Crystal record: Ba5SrSO5 (Cm)

Ba5SrSO5 was built from Ba5SrO6 (C2/m) by replacing 16.7% of the O by S in an ordered pattern.

How was it computed?
HSE06: hybrid DFT (our DFT code), gave the structure
r2SCAN: meta-GGA DFT (our DFT code), relaxed for itself
PBE0-1/3+SOC: hybrid DFT (our DFT code), at the HSE06 geometry

Computing times, on virtual CPUs of a shared AMD EPYC server
Method | k-points | One run
HSE06 (our DFT code) | 5×5×4 | 86 s on 4 CPUs
r2SCAN (our DFT code) | 5×5×4 | 1.9 min on 1 CPU
r2SCAN+D3(BJ)-ATM (our DFT code) | 5×5×4 | 60 s on 1 CPU
SCAN+rVV10 (VASP) | 5×5×4 | not given
PBE0-1/3+SOC (our DFT code) | 3×3×2 | 4.9 min on 2 CPUs
One run is the wall time to compute the 12-atom cell from scratch, at fixed geometry with those k-points, plus any analysis of its bands, orbitals and charges, which differs between methods.

The formation energy's elemental references include the S8 molecule. PBE0-1/3 is a global hybrid on PBE, with a third of exact exchange in place of PBE0's quarter. PBE0-1/3 typically makes a semiconductor's gap 1.1 eV too wide.

Where are the atoms?
The crystal is monoclinic (Cm). Its primitive cell in POSCAR format:
Ba5SrSO5
1.0
3.5128 -5.9308 -0.0161
3.5128 5.9308 -0.0161
-2.3417 0 6.4869
S O Sr Ba
1 5 1 5
Direct
0.2459 0.2459 0.7223
0.7358 0.7358 0.2499
0.8901 0.5671 0.7294
0.1119 0.4364 0.2292
0.4364 0.1119 0.2292
0.5671 0.8901 0.7294
0.5274 0.5274 0.4939
0.0197 0.0197 0.0554
0.6975 0.3557 0.0159
0.3557 0.6975 0.0159
0.7695 0.1431 0.5147
0.1431 0.7695 0.5147

What does the calculation predict?
Band gap (eV): HSE06 gives 3.78, r2SCAN gives 2.79, PBE0-1/3+SOC gives 5.16
Formation energy (eV/atom): HSE06 gives −2.470, r2SCAN gives −2.664
Volume per atom (Å³): HSE06 gives 22.49, r2SCAN gives 22.50
Harmonic-mean electron mass (m_e): HSE06 gives 0.586, r2SCAN gives 0.553

In HSE06 the gap is direct.

What is known of its stability?
At 0 K, the machine-learned potential SevenNet-0 finds no imaginary vibration at the zone centre. Its HSE06 energy of mixing from Ba5SrO6 and Ba5SrS6 in the C2/m structure is +64 meV/atom.